Relaxed structures: YbTiWO6

In YbTiWO6, every Ti atom was replaced by Zr or Sn. Each began in the structure of YbTiWO6, and the atoms and the lattice relaxed within its symmetry.

YbTiWO6 (P4mm), unstable to distortion according to a learned potential, relaxed in PBEsol:
{"group": "P4mm", "cell": {"a": 3.819, "c": 7.789}, "sites": [["O", "1b", 0.5, 0.5, 0.5037], ["O", "1b", 0.5, 0.5, 0.9887], ["O", "2c", 0, 0.5, 0.2188], ["O", "2c", 0, 0.5, 0.756], ["Ti", "1b", 0.5, 0.5, 0.2682], ["W", "1b", 0.5, 0.5, 0.7444], ["Yb", "1a", 0, 0, 0.0455]]}

YbZrWO6 (P4mm), unstable to distortion according to a learned potential, relaxed in PBEsol (doubtful):
{"group": "P4mm", "cell": {"a": 3.885, "c": 8.102}, "sites": [["O", "1b", 0.5, 0.5, 0.5226], ["O", "1b", 0.5, 0.5, 0.9858], ["O", "2c", 0, 0.5, 0.202], ["O", "2c", 0, 0.5, 0.7656], ["W", "1b", 0.5, 0.5, 0.7543], ["Yb", "1a", 0, 0, 0.0264], ["Zr", "1b", 0.5, 0.5, 0.2757]]}

YbSnWO6 (P4mm), unstable to distortion according to a learned potential, relaxed in PBEsol (doubtful):
{"group": "P4mm", "cell": {"a": 3.88, "c": 8.012}, "sites": [["O", "1b", 0.5, 0.5, 0.5215], ["O", "1b", 0.5, 0.5, 0.9881], ["O", "2c", 0, 0.5, 0.2042], ["O", "2c", 0, 0.5, 0.7678], ["Sn", "1b", 0.5, 0.5, 0.2726], ["W", "1b", 0.5, 0.5, 0.7521], ["Yb", "1a", 0, 0, 0.0216]]}

YbZrWO6 (P4mm), held on the lattice of YbTiWO6, relaxed in PBEsol:
{"group": "P4mm", "cell": {"a": 3.819, "c": 7.791}, "sites": [["O", "1b", 0.5, 0.5, 0.5225], ["O", "1b", 0.5, 0.5, 0.9927], ["O", "2c", 0, 0.5, 0.1981], ["O", "2c", 0, 0.5, 0.7697], ["W", "1b", 0.5, 0.5, 0.7571], ["Yb", "1a", 0, 0, 0.0188], ["Zr", "1b", 0.5, 0.5, 0.2732]]}
